Relaxed structures: BaRuIrGe2

Films of BaRuIrGe2 with (100) faces were cut to different thicknesses. Each has the bulk's composition, and bare surfaces. The in-plane lattice was held at the bulk's, and all atoms relaxed.

The (100) surface of BaRuIrGe2 (I-4m2), 4.3 Å film, relaxed in r2SCAN:
10
Lattice="11.4064 0 0 0 4.2948 0 0 0 15.133" pbc="T T F"
Ge 9.651 2.147 6.209
Ge 1.856 2.147 6.422
Ru 8.636 0 6.522
Ba 5.591 2.147 6.616
Ir 2.781 0 6.824
Ir 8.485 2.147 8.309
Ba 11.294 0 8.517
Ru 2.933 2.147 8.611
Ge 7.559 0 8.711
Ge 3.948 0 8.924

The (100) surface of BaRuIrGe2 (I-4m2), 4.3 Å film, relaxed in PBEsol:
10
Lattice="11.0676 0 0 0 4.2657 0 0 0 15.133" pbc="T T F"
Ge 9.789 2.133 6.232
Ba 5.363 2.133 6.416
Ge 1.418 2.133 6.462
Ru 8.547 0 6.739
Ir 2.552 0 7.094
Ir 8.086 2.133 8.038
Ru 3.013 2.133 8.394
Ge 6.951 0 8.671
Ba 10.897 0 8.717
Ge 4.255 0 8.901

The (100) surface of BaRuIrGe2 (I-4m2), 8.5 Å film, relaxed in r2SCAN:
20
Lattice="11.4064 0 0 0 4.2948 0 0 0 19.3989" pbc="T T F"
Ge 2.34 2.147 6.275
Ba 5.668 2.147 6.283
Ge 9.252 2.147 6.412
Ru 8.258 0 6.717
Ir 2.939 0 6.917
Ba 0.006 0 8.16
Ru 3.082 2.147 8.737
Ir 8.356 2.147 8.678
Ge 7.143 0 8.847
Ge 4.286 0 8.911
Ge 9.989 2.147 10.488
Ge 1.439 2.147 10.552
Ir 2.653 0 10.721
Ru 8.785 0 10.662
Ba 5.709 2.147 11.239
Ir 8.642 2.147 12.481
Ru 2.555 2.147 12.682
Ge 3.549 0 12.987
Ge 8.043 0 13.124
Ba 11.372 0 13.116

The (100) surface of BaRuIrGe2 (I-4m2), 8.5 Å film, relaxed in PBEsol:
20
Lattice="11.0676 0 0 0 4.2657 0 0 0 19.3989" pbc="T T F"
Ge 2.162 2.133 6.268
Ba 5.496 2.133 6.273
Ge 9.035 2.133 6.394
Ru 8.037 0 6.73
Ir 2.847 0 6.921
Ba 11.06 0 8.202
Ru 2.982 2.133 8.712
Ir 8.133 2.133 8.677
Ge 4.209 0 8.9
Ge 6.909 0 8.851
Ge 1.375 2.133 10.548
Ge 9.743 2.133 10.499
Ir 2.599 0 10.722
Ru 8.516 0 10.687
Ba 5.526 2.133 11.197
Ir 8.381 2.133 12.478
Ru 2.504 2.133 12.669
Ge 3.502 0 13.005
Ge 7.696 0 13.131
Ba 11.03 0 13.126

The (100) surface of BaRuIrGe2 (I-4m2), 12.8 Å film, relaxed in r2SCAN:
30
Lattice="11.4064 0 0 0 4.2948 0 0 0 23.6648" pbc="T T F"
Ge 2.209 2.147 6.248
Ba 5.651 2.147 6.221
Ge 9.362 2.147 6.424
Ru 8.327 0 6.652
Ir 2.862 0 6.86
Ba 0.005 0 8.35
Ir 8.314 2.147 8.63
Ge 7.114 0 8.716
Ru 3.129 2.147 8.666
Ge 4.32 0 8.765
Ge 1.785 2.147 10.669
Ge 9.636 2.147 10.657
Ir 2.935 0 10.784
Ru 8.481 0 10.758
Ba 5.716 2.147 10.979
Ba 0.013 0 12.685
Ru 2.778 2.147 12.907
Ir 8.638 2.147 12.881
Ge 3.932 0 13.008
Ge 7.488 0 12.996
Ge 1.411 2.147 14.949
Ge 10.023 2.147 14.9
Ir 2.611 0 15.035
Ru 8.832 0 14.999
Ba 5.708 2.147 15.315
Ir 8.565 2.147 16.804
Ru 2.624 2.147 17.013
Ge 3.659 0 17.241
Ge 7.912 0 17.417
Ba 11.354 0 17.444

The (100) surface of BaRuIrGe2 (I-4m2), 12.8 Å film, relaxed in PBEsol:
30
Lattice="11.0676 0 0 0 4.2657 0 0 0 23.6648" pbc="T T F"
Ba 5.461 2.133 6.258
Ge 1.867 2.133 6.387
Ge 9.231 2.133 6.437
Ru 8.182 0 6.688
Ir 2.826 0 6.794
Ba 11.061 0 8.44
Ge 6.928 0 8.726
Ru 2.936 2.133 8.679
Ir 8.154 2.133 8.653
Ge 4.186 0 8.754
Ge 1.626 2.133 10.707
Ge 9.449 2.133 10.701
Ir 2.818 0 10.782
Ru 8.265 0 10.775
Ba 5.55 2.133 10.906
Ba 0.016 0 12.759
Ru 2.731 2.133 12.89
Ir 8.352 2.133 12.883
Ge 3.915 0 12.964
Ge 7.16 0 12.958
Ge 1.394 2.133 14.939
Ge 9.72 2.133 14.911
Ir 2.621 0 15.012
Ru 8.47 0 14.986
Ba 5.527 2.133 15.225
Ir 8.36 2.133 16.871
Ru 2.649 2.133 16.977
Ge 3.697 0 17.228
Ge 7.401 0 17.278
Ba 10.995 0 17.407

The (100) surface of BaRuIrGe2 (I-4m2), 17.1 Å film, relaxed in r2SCAN:
40
Lattice="11.4064 0 0 0 4.2948 0 0 0 27.9307" pbc="T T F"
Ge 2.17 2.147 6.237
Ba 5.653 2.147 6.244
Ge 9.394 2.147 6.409
Ru 8.363 0 6.636
Ir 2.841 0 6.827
Ba -0.001 0 8.372
Ir 8.359 2.147 8.622
Ge 4.278 0 8.741
Ge 7.151 0 8.693
Ru 3.075 2.147 8.657
Ru 8.507 0 10.74
Ge 1.744 2.147 10.689
Ge 9.656 2.147 10.681
Ir 2.899 0 10.762
Ba 5.717 2.147 10.88
Ba 0.003 0 12.823
Ge 4.015 0 12.921
Ge 7.41 0 12.915
Ru 2.862 2.147 12.885
Ir 8.561 2.147 12.876
Ru 8.566 0 15.046
Ge 1.707 2.147 15.015
Ge 9.718 2.147 15.01
Ir 2.858 0 15.055
Ba 5.706 2.147 15.108
Ba 0.014 0 17.05
Ge 3.953 0 17.249
Ge 7.447 0 17.242
Ru 2.804 2.147 17.191
Ir 8.602 2.147 17.169
Ge 1.448 2.147 19.237
Ge 9.982 2.147 19.19
Ir 2.655 0 19.309
Ru 8.778 0 19.274
Ba 5.702 2.147 19.559
Ir 8.544 2.147 21.104
Ru 2.659 2.147 21.294
Ge 3.691 0 21.522
Ge 7.873 0 21.694
Ba 11.356 0 21.687

The (100) surface of BaRuIrGe2 (I-4m2), 17.1 Å film, relaxed in PBEsol:
40
Lattice="11.0676 0 0 0 4.2657 0 0 0 27.9307" pbc="T T F"
Ba 5.456 2.133 6.288
Ge 1.857 2.133 6.387
Ge 9.235 2.133 6.435
Ru 8.19 0 6.688
Ir 2.808 0 6.797
Ba 11.056 0 8.45
Ge 6.954 0 8.733
Ru 2.902 2.133 8.69
Ir 8.184 2.133 8.663
Ge 4.157 0 8.761
Ge 1.579 2.133 10.729
Ge 9.486 2.133 10.723
Ir 2.771 0 10.775
Ru 8.307 0 10.771
Ba 5.55 2.133 10.866
Ba 0.007 0 12.88
Ge 3.944 0 12.904
Ge 7.145 0 12.91
Ru 2.762 2.133 12.887
Ir 8.326 2.133 12.886
Ir 2.792 0 15.044
Ru 8.296 0 15.044
Ge 1.611 2.133 15.021
Ge 9.478 2.133 15.027
Ba 5.54 2.133 15.051
Ba 0.016 0 17.064
Ge 3.952 0 17.208
Ge 7.112 0 17.202
Ru 2.774 2.133 17.16
Ir 8.304 2.133 17.156
Ru 8.436 0 19.24
Ge 1.42 2.133 19.198
Ge 9.691 2.133 19.17
Ir 2.65 0 19.268
Ba 5.522 2.133 19.481
Ir 8.342 2.133 21.134
Ru 2.656 2.133 21.243
Ge 3.702 0 21.495
Ge 7.391 0 21.543
Ba 10.989 0 21.643
